Relaxed structures: InGaSe2

One point defect at a time was put into InGaSe2: Ga vacancy; In vacancy; H interstitial. The perfect cell has 28 atoms. Its lattice was held, and the atoms relaxed.

A neutral Ga vacancy in InGaSe2 (R3m), 28-atom cell, relaxed in PBE+D3(BJ) (GPAW):
{"group": "R3", "cell": {"a": 10.302, "c": 24.345}, "sites": [["Ga", "9b", 0.0456, 0.2344, 0.6135], ["Ga", "9b", 0.1468, 0.7111, 0.9452], ["In", "3a", 0, 0, 0.0013], ["In", "9b", 0.0483, 0.2329, 0.7216], ["In", "9b", 0.1431, 0.7071, 0.0533], ["Se", "3a", 0, 0, 0.2282], ["Se", "3a", 0, 0, 0.4461], ["Se", "9b", 0.0435, 0.2066, 0.0867], ["Se", "9b", 0.0447, 0.2214, 0.9158], ["Se", "9b", 0.1427, 0.7144, 0.2327], ["Se", "9b", 0.1434, 0.718, 0.4456]]}

A neutral In vacancy in InGaSe2 (R3m), 28-atom cell, spin-polarized, relaxed in PBE+D3(BJ) (GPAW):
{"group": "R3", "cell": {"a": 10.302, "c": 24.345}, "sites": [["Ga", "3a", 0, 0, 0.4891], ["Ga", "9b", 0.0499, 0.2322, 0.1845], ["Ga", "9b", 0.1399, 0.7051, 0.5192], ["In", "9b", 0.0552, 0.2494, 0.2922], ["In", "9b", 0.1449, 0.7259, 0.6271], ["Se", "3a", 0, 0, 0.0128], ["Se", "3a", 0, 0, 0.8032], ["Se", "9b", 0.0394, 0.2066, 0.6722], ["Se", "9b", 0.0511, 0.2499, 0.4689], ["Se", "9b", 0.145, 0.7175, 0.8019], ["Se", "9b", 0.1469, 0.7196, 0.0121]]}

A neutral H interstitial in InGaSe2 (R3m), 28-atom cell, relaxed in PBE+D3(BJ) (GPAW):
{"group": "R3", "cell": {"a": 10.302, "c": 24.345}, "sites": [["Ga", "3a", 0, 0, 0.3567], ["Ga", "9b", 0.0452, 0.2386, 0.0405], ["Ga", "9b", 0.1407, 0.714, 0.3734], ["H", "3a", 0, 0, 0.4273], ["In", "3a", 0, 0, 0.505], ["In", "9b", 0.0462, 0.24, 0.1479], ["In", "9b", 0.1413, 0.7147, 0.4807], ["Se", "3a", 0, 0, 0.6623], ["Se", "3a", 0, 0, 0.8687], ["Se", "9b", 0.0508, 0.2515, 0.323], ["Se", "9b", 0.0531, 0.2568, 0.5438], ["Se", "9b", 0.1418, 0.7115, 0.87], ["Se", "9b", 0.1421, 0.7106, 0.6612]]}
